Relaxed structures: W4Se3Te5

In W4Se3Te5, a fraction x of the Se atoms was replaced by S. Every composition used one cell of 12 atoms with 3 of these sites, and the atoms and the lattice relaxed.

W4Se2STe5 (Cm), relaxed in rev-vdW-DF2 (VASP):
{"group": "Cm", "cell": {"a": 28.241, "b": 3.431, "c": 5.931, "beta": 100.99}, "sites": [["S", "2a", 0.1807, 0.5, 0.332], ["Se", "2a", 0.065, 0.5, 0.2263], ["Se", "2a", 0.314, 0, 0.6639], ["Te", "2a", 0.0613, 0, 0.7192], ["Te", "2a", 0.1926, 0, 0.8368], ["Te", "2a", 0.306, 0.5, 0.1611], ["Te", "2a", 0.4395, 0.5, 0.2794], ["Te", "2a", 0.4416, 0, 0.7819], ["W", "2a", 0.1264, 0, 0.4304], ["W", "2a", 0.1268, 0.5, 0.9635], ["W", "2a", 0.3727, 0, 0.0467], ["W", "2a", 0.3733, 0.5, 0.5588]]}

W4SeS2Te5 (Cm), relaxed in rev-vdW-DF2 (VASP):
{"group": "Cm", "cell": {"a": 28.294, "b": 3.414, "c": 5.893, "beta": 101.29}, "sites": [["S", "2a", 0.07, 0.5, 0.2286], ["S", "2a", 0.3184, 0, 0.666], ["Se", "2a", 0.1861, 0.5, 0.34], ["Te", "2a", 0.0586, 0, 0.7149], ["Te", "2a", 0.1906, 0, 0.837], ["Te", "2a", 0.3047, 0.5, 0.1575], ["Te", "2a", 0.4377, 0.5, 0.2799], ["Te", "2a", 0.4415, 0, 0.7836], ["W", "2a", 0.1244, 0, 0.4294], ["W", "2a", 0.1248, 0.5, 0.9611], ["W", "2a", 0.3713, 0, 0.0402], ["W", "2a", 0.3719, 0.5, 0.5619]]}

W4S3Te5 (Cm), relaxed in r2SCAN+rVV10 (VASP):
{"group": "Cm", "cell": {"a": 28.383, "b": 3.4, "c": 5.871, "beta": 100.38}, "sites": [["S", "2a", 0.0709, 0.5, 0.2256], ["S", "2a", 0.1804, 0.5, 0.3224], ["S", "2a", 0.3193, 0, 0.6786], ["Te", "2a", 0.0611, 0, 0.7132], ["Te", "2a", 0.1911, 0, 0.8246], ["Te", "2a", 0.3052, 0.5, 0.1711], ["Te", "2a", 0.4368, 0.5, 0.2828], ["Te", "2a", 0.4406, 0, 0.7862], ["W", "2a", 0.1256, 0, 0.4192], ["W", "2a", 0.126, 0.5, 0.9578], ["W", "2a", 0.3712, 0, 0.049], ["W", "2a", 0.3719, 0.5, 0.5696]]}

W4S3Te5 (Cm), relaxed in rev-vdW-DF2 (VASP):
{"group": "Cm", "cell": {"a": 28.138, "b": 3.397, "c": 5.858, "beta": 100.4}, "sites": [["S", "2a", 0.1817, 0.5, 0.3215], ["S", "2a", 0.3188, 0, 0.6775], ["S", "2a", 0.4302, 0, 0.776], ["Te", "2a", 0.0581, 0.5, 0.212], ["Te", "2a", 0.0617, 0, 0.7157], ["Te", "2a", 0.196, 0, 0.8289], ["Te", "2a", 0.3077, 0.5, 0.1755], ["Te", "2a", 0.4403, 0.5, 0.2883], ["W", "2a", 0.1281, 0, 0.43], ["W", "2a", 0.1288, 0.5, 0.9499], ["W", "2a", 0.374, 0, 0.0434], ["W", "2a", 0.3745, 0.5, 0.5813]]}
